Relaxed structures: BeTe

Biaxial strain was applied to BeTe in the (11-20) plane. Positive strain is tensile. The atoms and the rest of the lattice relaxed, so that the only stress is the imposed one.

BeTe (P63mc), relaxed in vdW-DF3-opt1 (Quantum ESPRESSO):
{"group": "P6_3mc", "cell": {"a": 3.965, "c": 6.554}, "sites": [["Be", "2b", "1/3", "2/3", 0.0004], ["Te", "2b", "1/3", "2/3", 0.3737]]}

BeTe (P63mc), relaxed in WC (Quantum ESPRESSO):
{"group": "P6_3mc", "cell": {"a": 3.956, "c": 6.534}, "sites": [["Be", "2b", "1/3", "2/3", 0.0003], ["Te", "2b", "1/3", "2/3", 0.3738]]}

BeTe (P63mc), -0.75% biaxial strain in the (11-20) plane, relaxed in r2SCAN (VASP):
{"group": "Cmc2_1", "cell": {"a": 4.003, "b": 6.857, "c": 6.541}, "sites": [["Be", "4a", 0, 0.3334, 0.9999], ["Te", "4a", 0, 0.3323, 0.626]]}

BeTe (P63mc), -0.75% biaxial strain in the (11-20) plane, relaxed in PBEsol (GPAW):
{"group": "Cmc2_1", "cell": {"a": 3.967, "b": 6.792, "c": 6.476}, "sites": [["Be", "4a", 0, 0.3332, 0], ["Te", "4a", 0, 0.3322, 0.6259]]}

BeTe (P63mc), -0.75% biaxial strain in the (11-20) plane, relaxed in vdW-DF3-opt1 (Quantum ESPRESSO):
{"group": "Cmc2_1", "cell": {"a": 3.98, "b": 6.815, "c": 6.505}, "sites": [["Be", "4a", 0, 0.3333, 0.9999], ["Te", "4a", 0, 0.3322, 0.626]]}

BeTe (P63mc), -0.75% biaxial strain in the (11-20) plane, relaxed in WC (Quantum ESPRESSO):
{"group": "Cmc2_1", "cell": {"a": 3.972, "b": 6.801, "c": 6.485}, "sites": [["Be", "4a", 0, 0.3333, 0], ["Te", "4a", 0, 0.3322, 0.6259]]}

BeTe (P63mc), -0.75% biaxial strain in the (11-20) plane, relaxed in HSE06 (VASP):
{"group": "Cmc2_1", "cell": {"a": 3.98, "b": 6.819, "c": 6.498}, "sites": [["Be", "4a", 0, 0.3333, 0.0001], ["Te", "4a", 0, 0.3323, 0.6258]]}

BeTe (P63mc), +0.75% biaxial strain in the (11-20) plane, relaxed in r2SCAN (VASP):
{"group": "Cmc2_1", "cell": {"a": 3.976, "b": 6.961, "c": 6.64}, "sites": [["Be", "4a", 0, 0.3333, 0.4994], ["Te", "4a", 0, 0.3343, 0.1265]]}

BeTe (P63mc), +0.75% biaxial strain in the (11-20) plane, relaxed in PBEsol (GPAW):
{"group": "Cmc2_1", "cell": {"a": 3.937, "b": 6.895, "c": 6.574}, "sites": [["Be", "4a", 0, 0.3334, 0.4994], ["Te", "4a", 0, 0.3343, 0.1265]]}

BeTe (P63mc), +0.75% biaxial strain in the (11-20) plane, relaxed in vdW-DF3-opt1 (Quantum ESPRESSO):
{"group": "Cmc2_1", "cell": {"a": 3.951, "b": 6.918, "c": 6.603}, "sites": [["Be", "4a", 0, 0.3334, 0.4993], ["Te", "4a", 0, 0.3343, 0.1266]]}

BeTe (P63mc), +0.75% biaxial strain in the (11-20) plane, relaxed in WC (Quantum ESPRESSO):
{"group": "Cmc2_1", "cell": {"a": 3.942, "b": 6.904, "c": 6.583}, "sites": [["Be", "4a", 0, 0.3334, 0.4994], ["Te", "4a", 0, 0.3343, 0.1265]]}

BeTe (P63mc), +0.75% biaxial strain in the (11-20) plane, relaxed in HSE06 (VASP):
{"group": "Cmc2_1", "cell": {"a": 3.953, "b": 6.922, "c": 6.596}, "sites": [["Be", "4a", 0, 0.3334, 0.4995], ["Te", "4a", 0, 0.3342, 0.1264]]}

BeTe (P63mc), +1.5% biaxial strain in the (11-20) plane, relaxed in r2SCAN (VASP):
{"group": "Cmc2_1", "cell": {"a": 3.964, "b": 7.013, "c": 6.689}, "sites": [["Be", "4a", 0, 0.3332, 0.4993], ["Te", "4a", 0, 0.3351, 0.1266]]}

BeTe (P63mc), +1.5% biaxial strain in the (11-20) plane, relaxed in PBEsol (GPAW):
{"group": "Cmc2_1", "cell": {"a": 3.924, "b": 6.946, "c": 6.623}, "sites": [["Be", "4a", 0, 0.3335, 0.4991], ["Te", "4a", 0, 0.3352, 0.1268]]}

BeTe (P63mc), +1.5% biaxial strain in the (11-20) plane, relaxed in vdW-DF3-opt1 (Quantum ESPRESSO):
{"group": "Cmc2_1", "cell": {"a": 3.938, "b": 6.97, "c": 6.653}, "sites": [["Be", "4a", 0, 0.3334, 0.4991], ["Te", "4a", 0, 0.3352, 0.1268]]}

BeTe (P63mc), +1.5% biaxial strain in the (11-20) plane, relaxed in WC (Quantum ESPRESSO):
{"group": "Cmc2_1", "cell": {"a": 3.929, "b": 6.956, "c": 6.632}, "sites": [["Be", "4a", 0, 0.3335, 0.4991], ["Te", "4a", 0, 0.3352, 0.1268]]}

BeTe (P63mc), +1.5% biaxial strain in the (11-20) plane, relaxed in HSE06 (VASP):
{"group": "Cmc2_1", "cell": {"a": 3.941, "b": 6.973, "c": 6.645}, "sites": [["Be", "4a", 0, 0.3334, 0.4993], ["Te", "4a", 0, 0.335, 0.1266]]}

BeTe (P63mc), +1.5% biaxial strain in the (11-20) plane, other dimensions held, relaxed in r2SCAN (VASP):
{"group": "Cmc2_1", "cell": {"a": 3.989, "b": 7.013, "c": 6.689}, "sites": [["Be", "4a", 0, 0.3332, 0.4994], ["Te", "4a", 0, 0.3346, 0.1265]]}

BeTe (P63mc), +1.5% biaxial strain in the (11-20) plane, other dimensions held, relaxed in PBEsol (GPAW):
{"group": "Cmc2_1", "cell": {"a": 3.951, "b": 6.946, "c": 6.623}, "sites": [["Be", "4a", 0, 0.3334, 0.4993], ["Te", "4a", 0, 0.3346, 0.1266]]}

BeTe (P63mc), +1.5% biaxial strain in the (11-20) plane, other dimensions held, relaxed in vdW-DF3-opt1 (Quantum ESPRESSO):
{"group": "Cmc2_1", "cell": {"a": 3.965, "b": 6.97, "c": 6.653}, "sites": [["Be", "4a", 0, 0.3333, 0.4993], ["Te", "4a", 0, 0.3346, 0.1266]]}

BeTe (P63mc), +1.5% biaxial strain in the (11-20) plane, other dimensions held, relaxed in WC (Quantum ESPRESSO):
{"group": "Cmc2_1", "cell": {"a": 3.956, "b": 6.956, "c": 6.632}, "sites": [["Be", "4a", 0, 0.3334, 0.4994], ["Te", "4a", 0, 0.3346, 0.1265]]}

BeTe (P63mc), +1.5% biaxial strain in the (11-20) plane, other dimensions held, relaxed in HSE06 (VASP):
{"group": "Cmc2_1", "cell": {"a": 3.966, "b": 6.973, "c": 6.645}, "sites": [["Be", "4a", 0, 0.3333, 0.4995], ["Te", "4a", 0, 0.3346, 0.1264]]}
